Relaxed structures: Zn4S3Te

Hydrostatic pressure was applied to Zn4S3Te. The atoms and the lattice relaxed at each pressure.

Zn4S3Te (Cm), at 2 GPa, relaxed in PBE (VASP):
{"group": "Cm", "cell": {"a": 14.613, "b": 3.944, "c": 6.803, "beta": 117.71}, "sites": [["S", "2a", 0.0552, 0.5, 0.2247], ["S", "2a", 0.0686, 0, 0.7357], ["S", "2a", 0.3133, 0.5, 0.1485], ["Te", "2a", 0.3143, 0, 0.6434], ["Zn", "2a", 0.014, 0.5, 0.8433], ["Zn", "2a", 0.2351, 0.5, 0.3798], ["Zn", "2a", 0.2503, 0, 0.9368], ["Zn", "2a", 0.4991, 0.5, 0.3377]]}

Zn4S3Te (Cm), at 4 GPa, relaxed in PBE (VASP):
{"group": "Cm", "cell": {"a": 14.486, "b": 3.908, "c": 6.734, "beta": 117.66}, "sites": [["S", "2a", 0.0544, 0.5, 0.2245], ["S", "2a", 0.0691, 0, 0.7362], ["S", "2a", 0.3135, 0.5, 0.1488], ["Te", "2a", 0.3147, 0, 0.6429], ["Zn", "2a", 0.0145, 0.5, 0.8435], ["Zn", "2a", 0.234, 0.5, 0.3785], ["Zn", "2a", 0.2509, 0, 0.9373], ["Zn", "2a", 0.4988, 0.5, 0.3384]]}

Zn4S3Te (Cm), at 6 GPa, relaxed in PBE (VASP):
{"group": "Cm", "cell": {"a": 14.372, "b": 3.877, "c": 6.672, "beta": 117.62}, "sites": [["S", "2a", 0.0537, 0.5, 0.2243], ["S", "2a", 0.0697, 0, 0.7367], ["S", "2a", 0.3138, 0.5, 0.1491], ["Te", "2a", 0.315, 0, 0.6423], ["Zn", "2a", 0.0148, 0.5, 0.8435], ["Zn", "2a", 0.233, 0.5, 0.3772], ["Zn", "2a", 0.2514, 0, 0.9378], ["Zn", "2a", 0.4987, 0.5, 0.3392]]}

Zn4S3Te (Cm), at 8 GPa, relaxed in PBE (VASP):
{"group": "Cm", "cell": {"a": 14.271, "b": 3.848, "c": 6.616, "beta": 117.58}, "sites": [["S", "2a", 0.0529, 0.5, 0.2241], ["S", "2a", 0.0702, 0, 0.7373], ["S", "2a", 0.314, 0.5, 0.1494], ["Te", "2a", 0.3153, 0, 0.6417], ["Zn", "2a", 0.0152, 0.5, 0.8436], ["Zn", "2a", 0.2321, 0.5, 0.376], ["Zn", "2a", 0.2518, 0, 0.9382], ["Zn", "2a", 0.4985, 0.5, 0.3399]]}
